Relaxed structures: Pb4SeSTe2

In Pb4SeSTe2, every Pb atom was replaced by Zn, Ge, Cd or Sn. Each began in the structure of Pb4SeSTe2, and the atoms and the lattice relaxed within its symmetry.

Sn4SeSTe2 (P2/m), held on the lattice of Pb4SeSTe2, relaxed in PBEsol:
{"group": "P2/m", "cell": {"a": 7.61, "b": 4.403, "c": 7.623, "beta": 109.58}, "sites": [["S", "1g", 0.5, 0, 0.5], ["Se", "1e", 0.5, 0.5, 0], ["Sn", "2m", 0.2704, 0, 0.7518], ["Sn", "2n", 0.2729, 0.5, 0.2623], ["Te", "1a", 0, 0, 0], ["Te", "1f", 0, 0.5, 0.5]]}
